Relaxed structures from a DFT study of Ru on Hf's site in HfO2 (Pca21)

They can include metastable forms and reference structures, such as a clean host or a free molecule. Learned potentials proposed many of the starting structures, and made any amorphous part.

A periodic cell (Hf31O64Ru, charge +1, net moment 3 μB), relaxed in HSE06:
96
Lattice="10.4923 0 0 5.2462 -10.0601 0 5.2462 0 -10.1175" pbc="T T T"
Hf 15.902 -8.879 -10.103
Hf 13.312 -6.155 -10.083
Hf 18.504 -6.237 -10.063
Hf 10.672 -3.876 -10.116
Hf 8.053 -1.202 -10.095
Ru 10.882 -8.802 -9.932
O 19.91 -9.805 -8.99
O 6.703 -0.099 -8.866
O 14.568 -9.88 -8.847
O 11.902 -5.212 -8.823
O 17.156 -5.212 -8.842
O 9.278 -4.816 -8.837
O 14.527 -4.825 -8.841
O 11.957 -0.153 -8.844
O 11.185 -7.868 -8.311
O 16.457 -7.86 -8.313
O 8.586 -7.166 -8.27
O 13.824 -7.186 -8.293
O 5.979 -2.824 -8.335
O 11.22 -2.84 -8.341
O 8.581 -2.148 -8.3
O 13.836 -2.122 -8.292
Hf 18.201 -8.85 -7.58
Hf 15.575 -6.191 -7.559
Hf 7.696 -3.84 -7.573
Hf 12.951 -3.823 -7.563
Hf 5.088 -1.153 -7.612
Hf 10.36 -1.172 -7.579
Hf 13.025 -8.877 -7.538
Hf 10.301 -6.125 -7.538
O 9.099 -9.861 -6.375
O 14.357 -9.871 -6.327
O 6.455 -5.206 -6.311
O 11.703 -5.188 -6.296
O 9.076 -4.836 -6.31
O 14.323 -4.835 -6.306
O 6.483 -0.177 -6.348
O 11.721 -0.179 -6.31
O 7.165 -7.888 -5.78
O 12.407 -7.875 -5.79
O 9.786 -7.195 -5.773
O 15.028 -7.208 -5.776
O 7.153 -2.858 -5.781
O 12.402 -2.838 -5.782
O 4.546 -2.153 -5.798
O 9.791 -2.174 -5.802
Hf 10.663 -8.889 -5.065
Hf 8.045 -1.179 -5.062
Hf 13.292 -1.163 -5.065
Hf 15.914 -8.89 -5.043
Hf 8.035 -6.211 -5.037
Hf 13.288 -6.198 -5.032
Hf 5.405 -3.839 -5.047
Hf 10.662 -3.831 -5.011
O 9.259 -9.863 -3.808
O 14.519 -9.877 -3.83
O 6.642 -5.229 -3.781
O 11.912 -5.221 -3.774
O 9.279 -4.869 -3.788
O 14.534 -4.853 -3.775
O 6.638 -0.21 -3.806
O 11.901 -0.209 -3.76
O 5.964 -7.893 -3.251
O 11.179 -7.891 -3.27
O 3.328 -2.194 -3.278
O 8.589 -2.22 -3.309
O 8.549 -7.208 -3.219
O 13.838 -7.215 -3.225
O 5.951 -2.87 -3.243
O 11.201 -2.873 -3.221
Hf 7.676 -8.903 -2.52
Hf 12.925 -8.909 -2.537
Hf 5.096 -6.221 -2.544
Hf 10.322 -6.215 -2.52
Hf 7.703 -3.864 -2.533
Hf 12.949 -3.87 -2.511
Hf 5.053 -1.184 -2.538
Hf 10.27 -1.16 -2.499
O 14.132 -10.057 -1.398
O 9.009 -9.915 -1.265
O 9.086 -4.84 -1.257
O 6.354 -0.179 -1.253
O 6.466 -5.277 -1.239
O 11.701 -5.227 -1.247
O 3.846 -4.974 -1.237
O 1.065 -0.069 -1.211
O 12.417 -7.891 -0.724
O 9.756 -7.214 -0.723
O 7.151 -2.877 -0.742
O 1.915 -2.847 -0.737
O 4.51 -2.223 -0.742
O 9.774 -2.204 -0.721
O 7.172 -7.928 -0.603
O 4.631 -7.431 -0.627
Hf 10.665 -3.853 -0.006
Hf 8.02 -1.185 -0.019

A periodic cell (Hf31O64Ru, net moment 2 μB), relaxed in HSE06:
96
Lattice="10.4923 0 0 5.2462 -10.0601 0 5.2462 0 -10.1175" pbc="T T T"
Hf 15.898 -8.884 -10.112
Hf 13.301 -6.169 -10.091
Hf 18.535 -6.245 -10.074
Hf 10.668 -3.863 -10.114
Ru 10.862 -8.789 -9.948
O 14.533 -9.869 -8.859
O 19.828 -9.816 -8.946
O 11.919 -0.173 -8.856
O 6.664 -0.101 -8.876
O 11.908 -5.208 -8.83
O 17.161 -5.216 -8.844
O 9.284 -4.819 -8.838
O 14.532 -4.827 -8.838
O 16.454 -7.876 -8.311
O 8.574 -7.165 -8.262
O 13.831 -7.183 -8.29
O 5.969 -2.825 -8.327
O 11.21 -2.846 -8.328
O 8.565 -2.143 -8.308
O 13.825 -2.135 -8.29
O 11.192 -7.872 -8.224
Hf 12.988 -8.865 -7.551
Hf 18.211 -8.876 -7.604
Hf 15.583 -6.196 -7.568
Hf 7.698 -3.842 -7.578
Hf 12.95 -3.833 -7.565
Hf 10.338 -1.167 -7.595
Hf 5.071 -1.138 -7.622
Hf 10.309 -6.154 -7.545
O 9.099 -9.861 -6.355
O 14.354 -9.867 -6.335
O 6.457 -5.208 -6.312
O 11.707 -5.2 -6.299
O 9.074 -4.835 -6.306
O 14.328 -4.835 -6.308
O 6.48 -0.188 -6.345
O 11.725 -0.191 -6.33
O 7.177 -7.894 -5.784
O 12.424 -7.891 -5.756
O 15.038 -7.202 -5.772
O 7.159 -2.862 -5.777
O 12.407 -2.851 -5.772
O 4.546 -2.157 -5.794
O 9.793 -2.173 -5.807
O 9.795 -7.186 -5.747
Hf 10.664 -8.891 -5.063
Hf 15.924 -8.896 -5.062
Hf 8.05 -1.177 -5.066
Hf 13.294 -1.166 -5.066
Hf 8.036 -6.214 -5.036
Hf 13.297 -6.197 -5.031
Hf 5.411 -3.843 -5.047
Hf 10.66 -3.837 -5.02
O 9.266 -9.87 -3.805
O 14.526 -9.872 -3.834
O 6.649 -5.227 -3.779
O 11.911 -5.223 -3.779
O 9.283 -4.863 -3.785
O 14.538 -4.856 -3.773
O 6.646 -0.208 -3.806
O 11.899 -0.204 -3.786
O 5.957 -7.894 -3.26
O 11.177 -7.898 -3.256
O 3.325 -2.188 -3.268
O 8.59 -2.216 -3.307
O 8.55 -7.205 -3.214
O 13.829 -7.209 -3.221
O 5.948 -2.867 -3.243
O 11.199 -2.871 -3.223
Hf 7.665 -8.904 -2.516
Hf 12.931 -8.911 -2.532
Hf 5.093 -6.233 -2.518
Hf 10.318 -6.216 -2.52
Hf 7.702 -3.858 -2.53
Hf 12.948 -3.871 -2.512
Hf 5.06 -1.179 -2.534
Hf 10.287 -1.151 -2.494
O 14.154 -10.046 -1.396
O 9.038 -9.896 -1.271
O 11.706 -5.232 -1.253
O 9.083 -4.841 -1.257
O 6.371 -0.179 -1.259
O 6.464 -5.255 -1.241
O 3.844 -4.938 -1.241
O 1.143 -0.133 -1.238
O 12.415 -7.898 -0.717
O 9.773 -7.202 -0.714
O 1.923 -2.863 -0.728
O 7.152 -2.867 -0.739
O 4.511 -2.204 -0.736
O 9.782 -2.205 -0.715
O 7.188 -7.915 -0.635
O 4.605 -7.362 -0.641
Hf 10.67 -3.86 0
Hf 2.782 -1.177 -0.004
Hf 8.032 -1.168 -0.016

A periodic cell (Hf31O64Ru, charge -1, net moment 1 μB), relaxed in HSE06:
96
Lattice="10.4923 0 0 5.2462 -10.0601 0 5.2462 0 -10.1175" pbc="T T T"
Hf 15.894 -8.882 -10.115
Hf 18.574 -6.254 -10.099
Hf 13.28 -6.19 -10.111
Hf 15.919 -3.871 -10.114
Hf 10.661 -3.847 -10.115
Ru 10.845 -8.829 -9.927
O 14.516 -9.868 -8.862
O 19.79 -9.845 -8.899
O 11.899 -0.189 -8.859
O 11.903 -5.213 -8.839
O 17.157 -5.227 -8.848
O 9.283 -4.821 -8.839
O 14.528 -4.833 -8.84
O 6.648 -0.182 -8.829
O 16.448 -7.892 -8.305
O 8.573 -7.173 -8.267
O 13.828 -7.198 -8.31
O 5.953 -2.855 -8.31
O 11.205 -2.854 -8.311
O 8.565 -2.159 -8.308
O 13.823 -2.155 -8.288
O 11.204 -7.871 -8.21
Hf 12.959 -8.879 -7.569
Hf 18.214 -8.891 -7.614
Hf 10.312 -6.168 -7.559
Hf 15.579 -6.202 -7.584
Hf 7.692 -3.853 -7.583
Hf 12.951 -3.847 -7.572
Hf 10.322 -1.17 -7.6
Hf 5.072 -1.146 -7.614
O 9.094 -9.865 -6.338
O 14.343 -9.874 -6.339
O 6.453 -5.218 -6.314
O 11.706 -5.205 -6.306
O 9.073 -4.837 -6.308
O 14.328 -4.841 -6.31
O 6.469 -0.191 -6.319
O 11.723 -0.197 -6.337
O 7.181 -7.897 -5.791
O 12.431 -7.897 -5.751
O 15.037 -7.207 -5.789
O 7.164 -2.864 -5.776
O 12.414 -2.858 -5.767
O 4.545 -2.167 -5.776
O 9.795 -2.172 -5.801
O 9.8 -7.187 -5.749
Hf 10.668 -8.887 -5.054
Hf 15.924 -8.896 -5.074
Hf 8.049 -1.177 -5.059
Hf 13.296 -1.169 -5.057
Hf 8.036 -6.213 -5.038
Hf 13.304 -6.204 -5.032
Hf 5.417 -3.855 -5.038
Hf 10.662 -3.84 -5.027
O 9.276 -9.873 -3.801
O 14.534 -9.869 -3.83
O 6.671 -5.211 -3.783
O 11.913 -5.22 -3.787
O 9.291 -4.856 -3.786
O 14.541 -4.86 -3.77
O 6.658 -0.2 -3.793
O 11.899 -0.195 -3.796
O 5.956 -7.883 -3.292
O 3.324 -2.179 -3.253
O 8.591 -2.202 -3.296
O 11.183 -7.895 -3.249
O 8.565 -7.205 -3.231
O 13.82 -7.208 -3.234
O 5.949 -2.855 -3.243
O 11.198 -2.864 -3.229
Hf 7.653 -8.887 -2.5
Hf 12.943 -8.906 -2.521
Hf 5.085 -6.258 -2.467
Hf 10.322 -6.211 -2.521
Hf 7.703 -3.85 -2.526
Hf 12.947 -3.867 -2.513
Hf 5.065 -1.169 -2.527
Hf 10.305 -1.145 -2.49
O 14.187 -10.024 -1.376
O 9.054 -9.873 -1.269
O 6.46 -5.201 -1.254
O 11.711 -5.23 -1.263
O 9.079 -4.843 -1.26
O 1.197 -0.176 -1.252
O 6.388 -0.174 -1.259
O 3.839 -4.868 -1.244
O 7.173 -7.855 -0.723
O 12.407 -7.905 -0.711
O 4.567 -7.249 -0.687
O 9.789 -7.191 -0.714
O 1.923 -2.867 -0.716
O 7.153 -2.847 -0.731
O 4.518 -2.175 -0.723
O 9.788 -2.206 -0.71
Hf 2.765 -1.157 -0.008
Hf 8.046 -1.16 -0.006

A periodic cell (Hf31O64Ru, charge -2), relaxed in HSE06:
96
Lattice="10.4923 0 0 5.2462 -10.0601 0 5.2462 0 -10.1175" pbc="T T T"
Hf 18.599 -6.258 -10.111
Hf 15.922 -3.876 -10.116
Ru 10.977 -8.803 -9.832
O 14.512 -9.873 -8.891
O 19.79 -9.861 -8.892
O 17.147 -5.239 -8.856
O 11.894 -0.19 -8.874
O 11.887 -5.234 -8.838
O 9.27 -4.815 -8.849
O 14.519 -4.832 -8.845
O 6.671 -0.273 -8.793
O 16.436 -7.906 -8.297
O 8.549 -7.158 -8.257
O 13.808 -7.195 -8.313
O 5.937 -2.881 -8.298
O 11.205 -2.862 -8.314
O 8.574 -2.175 -8.318
O 13.82 -2.169 -8.284
O 11.131 -7.909 -7.969
Hf 12.908 -8.877 -7.595
Hf 18.227 -8.9 -7.633
Hf 15.572 -6.204 -7.595
Hf 7.684 -3.854 -7.598
Hf 12.944 -3.859 -7.577
Hf 10.308 -1.169 -7.621
Hf 5.07 -1.145 -7.621
Hf 10.295 -6.163 -7.546
O 14.341 -9.874 -6.367
O 11.726 -0.202 -6.363
O 9.094 -9.861 -6.34
O 6.447 -5.224 -6.319
O 11.705 -5.207 -6.301
O 9.064 -4.829 -6.306
O 14.327 -4.841 -6.315
O 6.464 -0.202 -6.305
O 7.188 -7.905 -5.796
O 15.044 -7.198 -5.791
O 7.162 -2.864 -5.782
O 12.413 -2.862 -5.768
O 4.542 -2.168 -5.77
O 9.797 -2.166 -5.809
O 12.465 -7.923 -5.684
O 9.797 -7.154 -5.694
Hf 10.673 -8.873 -5.07
Hf 15.922 -8.901 -5.101
Hf 8.046 -1.168 -5.076
Hf 13.294 -1.167 -5.069
Hf 8.027 -6.215 -5.035
Hf 13.308 -6.205 -5.026
Hf 5.416 -3.858 -5.042
Hf 10.657 -3.835 -5.029
O 9.272 -9.867 -3.817
O 14.528 -9.859 -3.85
O 6.677 -5.196 -3.786
O 11.91 -5.218 -3.789
O 14.542 -4.857 -3.774
O 9.29 -4.848 -3.786
O 6.651 -0.204 -3.794
O 11.884 -0.194 -3.834
O 5.952 -7.879 -3.316
O 3.314 -2.168 -3.254
O 8.588 -2.203 -3.317
O 11.17 -7.903 -3.232
O 8.56 -7.195 -3.224
O 13.815 -7.194 -3.214
O 5.944 -2.851 -3.245
O 11.192 -2.862 -3.233
Hf 7.646 -8.894 -2.522
Hf 12.938 -8.906 -2.531
Hf 10.321 -6.208 -2.526
Hf 12.946 -3.862 -2.515
Hf 7.703 -3.842 -2.529
Hf 5.062 -1.158 -2.538
Hf 10.308 -1.131 -2.494
Hf 5.085 -6.271 -2.447
O 8.906 -0.002 -1.414
O 9.066 -9.856 -1.289
O 6.464 -5.184 -1.258
O 11.716 -5.229 -1.274
O 3.84 -4.838 -1.254
O 9.08 -4.839 -1.265
O 1.227 -0.215 -1.299
O 6.379 -0.169 -1.267
O 7.236 -7.838 -0.78
O 12.426 -7.916 -0.704
O 4.592 -7.194 -0.677
O 9.822 -7.163 -0.697
O 1.925 -2.876 -0.708
O 7.153 -2.841 -0.73
O 4.52 -2.166 -0.731
O 9.791 -2.21 -0.714
Hf 10.645 -8.877 -0.008
Hf 8.026 -6.193 -0.003
Hf 5.406 -3.843 -0.004
Hf 8.055 -1.156 -0.002
Hf 2.756 -1.136 -0.031

A periodic cell (Hf31O64Ru, charge -3, net moment 1 μB), relaxed in HSE06:
96
Lattice="10.4923 0 0 5.2462 -10.0601 0 5.2462 0 -10.1175" pbc="T T T"
Hf 13.193 -6.274 -10.085
Hf 15.901 -3.882 -10.114
Ru 10.963 -8.503 -9.721
O 14.504 -9.867 -8.911
O 19.712 -9.827 -8.886
O 17.129 -5.231 -8.851
O 9.256 -4.814 -8.865
O 6.649 -0.187 -8.857
O 11.864 -0.201 -8.904
O 11.871 -5.22 -8.811
O 14.507 -4.842 -8.842
O 16.413 -7.909 -8.299
O 5.94 -2.856 -8.305
O 11.2 -2.863 -8.309
O 8.564 -2.165 -8.31
O 13.826 -2.166 -8.309
O 13.756 -7.176 -8.238
O 8.529 -7.14 -8.233
Hf 18.21 -8.909 -7.653
Hf 5.075 -1.097 -7.667
Hf 12.902 -8.902 -7.574
Hf 15.564 -6.2 -7.592
Hf 7.691 -3.856 -7.606
Hf 12.954 -3.859 -7.587
Hf 10.305 -1.167 -7.64
O 11.021 -8.113 -7.466
Hf 10.309 -6.24 -7.543
O 9.102 -9.866 -6.357
O 14.366 -9.884 -6.384
O 11.739 -0.21 -6.402
O 11.732 -5.253 -6.297
O 6.453 -5.227 -6.322
O 9.091 -4.842 -6.339
O 14.339 -4.83 -6.317
O 6.519 -0.295 -6.318
O 7.201 -7.91 -5.797
O 15.068 -7.177 -5.78
O 7.194 -2.907 -5.76
O 12.418 -2.88 -5.776
O 4.555 -2.17 -5.801
O 9.81 -2.179 -5.809
O 9.801 -7.082 -5.584
O 12.575 -7.997 -5.534
Hf 10.707 -8.846 -5.158
Hf 15.925 -8.904 -5.128
Hf 5.421 -3.847 -5.05
Hf 8.058 -1.185 -5.078
Hf 13.312 -1.174 -5.1
Hf 8.021 -6.208 -5.031
Hf 13.321 -6.201 -5.012
Hf 10.665 -3.866 -5.045
O 9.283 -9.865 -3.861
O 14.528 -9.861 -3.868
O 11.878 -0.191 -3.906
O 6.67 -5.2 -3.769
O 11.91 -5.217 -3.782
O 14.549 -4.857 -3.784
O 9.28 -4.832 -3.784
O 6.646 -0.206 -3.817
O 5.935 -7.895 -3.339
O 5.941 -2.847 -3.25
O 3.322 -2.169 -3.28
O 8.58 -2.198 -3.296
O 11.154 -7.914 -3.21
O 8.541 -7.188 -3.217
O 13.82 -7.169 -3.172
O 11.186 -2.865 -3.244
Hf 7.652 -8.933 -2.578
Hf 12.938 -8.902 -2.565
Hf 5.073 -1.137 -2.569
Hf 5.1 -6.261 -2.46
Hf 10.285 -6.226 -2.518
Hf 7.703 -3.843 -2.508
Hf 12.934 -3.845 -2.514
Hf 10.322 -1.128 -2.506
O 14.2 -10.021 -1.423
O 1.392 -0.385 -1.429
O 9.116 -9.821 -1.311
O 11.695 -5.24 -1.27
O 9.049 -4.858 -1.252
O 3.827 -4.809 -1.275
O 6.419 -0.177 -1.294
O 6.442 -5.17 -1.239
O 7.178 -7.832 -0.912
O 12.429 -7.912 -0.701
O 9.784 -7.17 -0.66
O 4.577 -7.106 -0.663
O 1.937 -2.92 -0.674
O 7.153 -2.831 -0.72
O 9.799 -2.199 -0.723
O 4.524 -2.149 -0.744
Hf 2.758 -1.126 -0.058
Hf 10.653 -8.886 -0.035
Hf 13.33 -6.22 -0.004
Hf 5.391 -3.836 0
Hf 8.065 -1.129 -0.028

A periodic cell (Hf31O64Ru, charge -4), relaxed in HSE06:
96
Lattice="10.4923 0 0 5.2462 -10.0601 0 5.2462 0 -10.1175" pbc="T T T"
Hf 13.274 -6.189 -10.106
Hf 18.543 -6.196 -10.096
Hf 15.919 -3.844 -10.095
Hf 8.036 -1.157 -10.092
Hf 13.29 -1.181 -10.087
O 14.522 -9.885 -8.888
O 19.663 -9.944 -8.852
O 11.832 -0.232 -8.901
O 11.871 -5.246 -8.834
O 17.121 -5.237 -8.819
O 9.249 -4.818 -8.833
O 14.511 -4.847 -8.84
O 6.716 -0.294 -8.756
O 16.424 -7.915 -8.344
O 8.542 -7.171 -8.281
O 13.795 -7.209 -8.316
O 5.929 -2.876 -8.286
O 11.192 -2.884 -8.302
O 8.591 -2.215 -8.267
O 13.823 -2.232 -8.304
O 11.165 -7.912 -7.834
Hf 18.228 -8.932 -7.701
Hf 5.087 -1.097 -7.657
Hf 12.87 -8.895 -7.599
Hf 15.556 -6.225 -7.601
Hf 12.925 -3.875 -7.569
Hf 10.301 -1.188 -7.62
Hf 10.259 -6.226 -7.509
Hf 7.675 -3.877 -7.546
O 14.34 -9.892 -6.381
O 11.742 -0.226 -6.392
O 9.104 -9.846 -6.345
O 6.392 -5.224 -6.29
O 11.682 -5.222 -6.28
O 9.013 -4.864 -6.265
O 14.307 -4.844 -6.321
O 6.46 -0.21 -6.282
O 17.691 -7.91 -5.958
O 15.006 -7.22 -5.851
O 12.414 -2.867 -5.761
O 7.163 -2.843 -5.77
O 4.539 -2.16 -5.784
O 9.802 -2.172 -5.779
O 12.495 -7.95 -5.594
O 9.76 -7.15 -5.628
Hf 15.957 -8.888 -5.168
Hf 10.677 -8.864 -5.07
Hf 13.315 -1.157 -5.076
Hf 8.047 -1.148 -5.072
Hf 13.311 -6.195 -5.03
Hf 5.41 -3.839 -5.015
Hf 10.647 -3.848 -5.006
Hf 7.926 -6.315 -4.934
O 14.527 -9.807 -3.877
O 11.87 -0.135 -3.874
O 9.297 -9.893 -3.844
O 11.922 -5.214 -3.767
O 6.734 -5.054 -3.793
O 14.548 -4.855 -3.785
O 6.671 -0.185 -3.786
O 6.201 -7.566 -3.725
O 9.311 -4.84 -3.749
O 3.321 -2.166 -3.257
O 8.597 -2.152 -3.29
O 11.185 -7.901 -3.199
O 8.598 -7.194 -3.152
O 13.836 -7.171 -3.228
O 5.949 -2.797 -3.227
O 11.212 -2.837 -3.228
Hf 7.539 -8.858 -2.464
Hf 12.969 -8.875 -2.545
Hf 10.324 -6.205 -2.508
Hf 7.726 -3.806 -2.514
Hf 12.956 -3.845 -2.507
Hf 5.059 -1.12 -2.532
Hf 10.326 -1.058 -2.503
Hf 5.104 -6.387 -2.416
O 14.178 -9.991 -1.341
O 9.097 -9.81 -1.286
O 6.472 -5.214 -1.267
O 3.854 -4.807 -1.259
O 1.406 -0.451 -1.321
O 6.428 -0.181 -1.28
O 11.715 -5.228 -1.248
O 9.089 -4.819 -1.246
Ru 5.422 -8.842 -0.994
O 12.428 -7.901 -0.711
O 7.192 -7.834 -0.699
O 9.814 -7.15 -0.672
O 7.15 -2.875 -0.696
O 4.546 -2.156 -0.712
O 9.795 -2.185 -0.72
O 4.501 -7.093 -0.633
O 1.965 -2.941 -0.639
Hf 10.641 -8.89 -0.039
Hf 5.394 -3.879 -0.008

A periodic cell (Hf31O64Ru, charge +2, net moment 2 μB), relaxed in DD-RSH-CAM:
96
Lattice="10.4923 0 0 5.2462 -10.0601 0 5.2462 0 -10.1175" pbc="T T T"
Ru 10.714 -8.912 -10.079
Hf 15.921 -8.886 -10.096
Hf 13.284 -6.203 -10.085
Hf 10.677 -3.876 -10.095
Hf 15.888 -3.841 -10.108
Hf 8.085 -1.22 -10.074
Hf 13.289 -1.176 -10.114
Hf 18.453 -6.198 -10.036
O 19.878 -9.809 -8.931
O 6.65 -0.144 -8.901
O 14.568 -9.896 -8.84
O 11.899 -5.224 -8.827
O 17.138 -5.188 -8.838
O 14.517 -4.851 -8.847
O 9.278 -4.844 -8.843
O 11.96 -0.147 -8.828
O 11.173 -7.939 -8.495
O 16.452 -7.847 -8.337
O 8.569 -7.173 -8.277
O 13.813 -7.216 -8.314
O 5.972 -2.832 -8.328
O 11.214 -2.845 -8.328
O 8.59 -2.162 -8.297
O 13.837 -2.131 -8.325
Hf 12.989 -8.908 -7.58
Hf 10.307 -6.176 -7.565
Hf 15.551 -6.196 -7.552
Hf 7.695 -3.841 -7.557
Hf 12.944 -3.834 -7.567
Hf 5.085 -1.174 -7.579
Hf 18.18 -8.837 -7.539
Hf 10.359 -1.179 -7.542
O 9.073 -9.883 -6.358
O 14.321 -9.877 -6.315
O 6.446 -5.197 -6.315
O 11.691 -5.188 -6.313
O 9.085 -4.857 -6.328
O 14.307 -4.851 -6.31
O 6.466 -0.173 -6.35
O 11.693 -0.158 -6.276
O 12.361 -7.846 -5.878
O 7.134 -7.866 -5.776
O 9.765 -7.222 -5.814
O 15.007 -7.215 -5.779
O 7.156 -2.849 -5.781
O 12.394 -2.827 -5.801
O 4.532 -2.167 -5.799
O 9.778 -2.176 -5.776
Hf 10.662 -8.887 -5.06
Hf 15.897 -8.873 -5.013
Hf 8.042 -6.198 -5.049
Hf 13.268 -6.206 -5.05
Hf 5.408 -3.833 -5.048
Hf 10.671 -3.844 -5.031
Hf 8.038 -1.175 -5.046
Hf 13.287 -1.171 -5.039
O 9.286 -9.874 -3.8
O 14.522 -9.889 -3.779
O 6.653 -5.215 -3.784
O 11.92 -5.207 -3.777
O 9.284 -4.853 -3.79
O 14.54 -4.849 -3.79
O 6.657 -0.174 -3.804
O 11.92 -0.195 -3.711
O 11.233 -7.863 -3.29
O 8.586 -7.209 -3.26
O 5.975 -2.855 -3.254
O 3.356 -2.203 -3.276
O 5.981 -7.872 -3.249
O 13.867 -7.22 -3.245
O 11.223 -2.858 -3.247
O 8.592 -2.176 -3.245
Hf 5.114 -6.178 -2.583
Hf 7.719 -8.863 -2.514
Hf 12.942 -8.873 -2.527
Hf 10.326 -6.202 -2.517
Hf 7.706 -3.854 -2.51
Hf 12.955 -3.867 -2.506
Hf 5.072 -1.186 -2.528
Hf 10.302 -1.192 -2.522
O 9.047 -9.931 -1.261
O 9.071 -4.864 -1.253
O 6.468 -0.181 -1.26
O 14.381 -9.842 -1.237
O 6.449 -5.257 -1.247
O 11.677 -5.198 -1.24
O 3.83 -5.011 -1.244
O 1.108 -0.069 -1.167
O 9.73 -7.254 -0.754
O 7.101 -7.943 -0.669
O 12.41 -7.86 -0.741
O 7.162 -2.867 -0.718
O 1.899 -2.825 -0.749
O 4.525 -2.236 -0.749
O 9.766 -2.175 -0.742
O 4.607 -7.465 -0.588

A periodic cell (Hf31O64Ru, charge +1, net moment 3 μB), relaxed in DD-RSH-CAM:
96
Lattice="10.4923 0 0 5.2462 -10.0601 0 5.2462 0 -10.1175" pbc="T T T"
Hf 15.904 -8.875 -10.096
Hf 13.313 -6.157 -10.074
Hf 18.499 -6.236 -10.051
Hf 10.673 -3.875 -10.105
Hf 8.059 -1.212 -10.086
Ru 10.886 -8.795 -9.931
O 19.931 -9.82 -8.995
O 6.723 -0.084 -8.868
O 14.582 -9.891 -8.844
O 11.914 -5.2 -8.818
O 17.164 -5.199 -8.837
O 9.288 -4.825 -8.831
O 14.537 -4.834 -8.836
O 11.971 -0.139 -8.842
O 11.232 -2.829 -8.351
O 11.195 -7.855 -8.319
O 16.466 -7.846 -8.324
O 8.59 -7.172 -8.275
O 13.836 -7.195 -8.301
O 5.993 -2.809 -8.348
O 8.595 -2.161 -8.309
O 13.847 -2.131 -8.304
Hf 18.2 -8.843 -7.568
Hf 7.698 -3.837 -7.562
Hf 12.953 -3.82 -7.554
Hf 5.088 -1.157 -7.604
Hf 10.363 -1.176 -7.568
Hf 13.029 -8.872 -7.527
Hf 15.575 -6.192 -7.549
Hf 10.302 -6.129 -7.528
O 9.092 -9.87 -6.376
O 14.349 -9.881 -6.325
O 6.445 -5.195 -6.306
O 11.693 -5.175 -6.292
O 9.066 -4.848 -6.306
O 14.314 -4.844 -6.301
O 6.475 -0.167 -6.349
O 11.713 -0.168 -6.307
O 7.154 -7.874 -5.789
O 12.396 -7.863 -5.801
O 9.775 -7.207 -5.781
O 15.018 -7.219 -5.784
O 7.144 -2.846 -5.792
O 12.392 -2.826 -5.793
O 4.536 -2.163 -5.809
O 9.782 -2.185 -5.812
Hf 10.662 -8.887 -5.056
Hf 8.046 -1.183 -5.055
Hf 13.291 -1.165 -5.059
Hf 15.912 -8.889 -5.036
Hf 8.035 -6.213 -5.027
Hf 13.286 -6.201 -5.023
Hf 5.405 -3.833 -5.039
Hf 10.661 -3.827 -5.002
O 9.268 -9.875 -3.808
O 14.527 -9.886 -3.83
O 6.649 -5.22 -3.776
O 11.922 -5.211 -3.771
O 9.288 -4.88 -3.784
O 14.543 -4.862 -3.773
O 6.645 -0.201 -3.806
O 11.909 -0.198 -3.759
O 5.973 -7.88 -3.261
O 11.188 -7.878 -3.283
O 5.96 -2.858 -3.253
O 3.339 -2.207 -3.292
O 8.598 -2.233 -3.321
O 8.557 -7.219 -3.227
O 13.848 -7.226 -3.233
O 11.211 -2.863 -3.231
Hf 7.675 -8.902 -2.515
Hf 12.919 -8.907 -2.53
Hf 5.095 -6.22 -2.538
Hf 10.321 -6.219 -2.512
Hf 7.704 -3.861 -2.526
Hf 12.948 -3.868 -2.504
Hf 5.051 -1.187 -2.529
Hf 10.267 -1.164 -2.495
O 8.86 -0.024 -1.41
O 8.992 -9.932 -1.264
O 9.076 -4.85 -1.254
O 6.338 -0.166 -1.252
O 6.458 -5.267 -1.236
O 11.69 -5.214 -1.245
O 3.835 -4.991 -1.233
O 1.044 -0.053 -1.216
O 7.14 -2.868 -0.753
O 4.503 -2.24 -0.753
O 12.409 -7.876 -0.734
O 9.749 -7.225 -0.732
O 1.905 -2.836 -0.747
O 9.763 -2.218 -0.733
O 7.174 -7.922 -0.605
O 4.629 -7.451 -0.634
Hf 10.664 -3.85 0.001
Hf 8.015 -1.191 -0.014
